TaTiN2 (P-6m2)

TaTiN2 was modelled from TaNbN2 (P-6m2; itself made from TaN by substitution) by replacing Nb by Ti.

The geometry is from PBE (Quantum ESPRESSO, 50 Ry cutoff) under symmetry constraints. Values from the machine-learned potential PET-OMAD-S follow a separate relaxation.

Computing times, on virtual CPUs of a shared server
Method | k-points | One run
PBE (Quantum ESPRESSO) | 15×15×7 | 1.7 min on 1 CPU
PET-OMAD-S | n/a | under 1 s on 1 CPU
One run is the wall time to compute the 4-atom cell from scratch, at fixed geometry with those k-points, plus any analysis of its bands, orbitals and charges, which differs between methods.

The density of states is a broadened average over interpolated bands, and can be 20% or more from the value at the Fermi level itself. The Fermi velocity is from interpolated bands, which at times puts it 10 to 20% too low.

The crystal is hexagonal (P-6m2). Its primitive cell in extended XYZ format, in Å:
4
Lattice="2.9323 0 0 -1.4661 2.5394 0 0 0 5.5892" pbc="T T T"
N 1.466 0.846 4.208
N 1.466 0.846 1.381
Ti 0 0 0
Ta 0 0 2.795

At 0 K, PET-OMAD-S finds no imaginary vibration in a supercell of 16 atoms.

Property | PBE | PET-OMAD-S
Formation energy (eV/atom) | −1.288 | −1.535
Volume per atom (Å³) | 10.40 | 10.08
Bulk modulus (GPa) | n/a | 278
Density of states at E_F (states/eV per atom) | 0.67 | n/a
Mean Fermi velocity (10⁵ m/s) | 2.5 | n/a

It has no band gap in PBE, and the states at the Fermi level are mainly Ti d and Ta d.